Relaxed structures: AgGaSe2

The amount of Re in AgGaSe2 was varied, by putting it in place of one Ag atom in cells of 32 and 16 atoms. In each cell the atoms and the lattice relaxed.

Re substituting for Ag in AgGaSe2 (I-42d), 12.5% Re, relaxed in r2SCAN:
{"group": "I-4", "cell": {"a": 8.482, "c": 22.138}, "sites": [["Ag", "2a", 0, 0, 0], ["Ag", "2b", 0, 0, 0.5], ["Ag", "2c", 0, 0.5, 0.25], ["Ag", "8g", 0.2464, 0.247, 0.8739], ["Ga", "4e", 0, 0, 0.2514], ["Ga", "4f", 0, 0.5, 0.0033], ["Ga", "8g", 0.244, 0.7477, 0.8753], ["Re", "2d", 0, 0.5, 0.75], ["Se", "8g", 0.0116, 0.2618, 0.6922], ["Se", "8g", 0.0133, 0.7328, 0.9398], ["Se", "8g", 0.0146, 0.7383, 0.435], ["Se", "8g", 0.02, 0.2338, 0.1876]]}

Re substituting for Ag in AgGaSe2 (I-42d), 12.5% Re, relaxed in PBEsol:
{"group": "I-4", "cell": {"a": 8.354, "c": 22.36}, "sites": [["Ag", "2a", 0, 0, 0], ["Ag", "2b", 0, 0, 0.5], ["Ag", "2c", 0, 0.5, 0.25], ["Ag", "8g", 0.2445, 0.7542, 0.1259], ["Ga", "4e", 0, 0, 0.2512], ["Ga", "4f", 0, 0.5, 0.0031], ["Ga", "8g", 0.245, 0.7468, 0.8755], ["Re", "2d", 0, 0.5, 0.75], ["Se", "8g", 0.0059, 0.2636, 0.6915], ["Se", "8g", 0.0101, 0.7418, 0.4353], ["Se", "8g", 0.0101, 0.7362, 0.9396], ["Se", "8g", 0.0181, 0.2374, 0.1877]]}

Re substituting for Ag in AgGaSe2 (I-42d), 25% Re, relaxed in r2SCAN:
16
Lattice="-2.9741 2.9468 5.628 2.9741 -2.9468 5.628 6.0563 6.0027 0" pbc="T T T"
Ag 6.029 3.029 2.852
Se 1.407 1.532 4.111
Se 4.593 4.718 4.273
Ga 0.038 0.06 5.632
Ag 3.03 3.083 5.596
Ga 0.016 5.888 5.632
Ag 3.08 8.868 5.596
Se 1.574 -1.316 7.092
Se 4.428 1.371 7.092
Se -1.301 1.464 7.083
Se 1.355 4.485 7.083
Re 3.001 0.027 8.414
Ga 0.027 2.974 8.437
Ga 6.029 3.029 8.396
Se 1.621 1.469 9.739
Se 4.491 4.286 9.901

Re substituting for Ag in AgGaSe2 (I-42d), 25% Re, relaxed in PBEsol:
16
Lattice="-2.9556 2.9079 5.6675 2.9556 -2.9079 5.6675 5.9749 5.8794 0" pbc="T T T"
Ag 5.959 2.956 2.861
Se 1.399 1.528 4.141
Se 4.508 4.562 4.288
Ga 0.046 0.023 5.666
Ga 5.898 0.009 5.666
Ag 2.941 3.033 5.651
Ag 3.066 8.694 5.651
Se 1.604 -1.349 7.142
Se -1.311 1.419 7.128
Se 4.339 1.381 7.142
Se 1.342 4.428 7.128
Re 2.972 0.016 8.479
Ga 0.016 2.924 8.499
Ga 5.959 2.956 8.476
Se 1.589 1.411 9.809
Se 4.454 4.257 9.956

Re substituting for Ag in AgGaSe2 (I-42d), 25% Re, relaxed in r2SCAN+D3(BJ)-ATM:
16
Lattice="-2.9656 2.9359 5.5771 2.9656 -2.9359 5.5771 6.0372 5.9789 0" pbc="T T T"
Ga 2.992 0.027 2.795
Ag 6.011 3.016 2.821
Se 1.403 1.522 4.081
Se 4.571 4.697 4.227
Ag 3.021 3.065 5.548
Ag 3.07 8.839 5.548
Ga 0.034 0.056 5.58
Ga 0.019 5.869 5.58
Se 1.556 -1.321 7.028
Se 4.428 1.375 7.028
Se -1.298 1.46 7.022
Se 1.352 4.466 7.022
Re 2.992 0.027 8.335
Ga 6.011 3.016 8.311
Se 1.615 1.467 9.658
Se 4.485 4.271 9.804
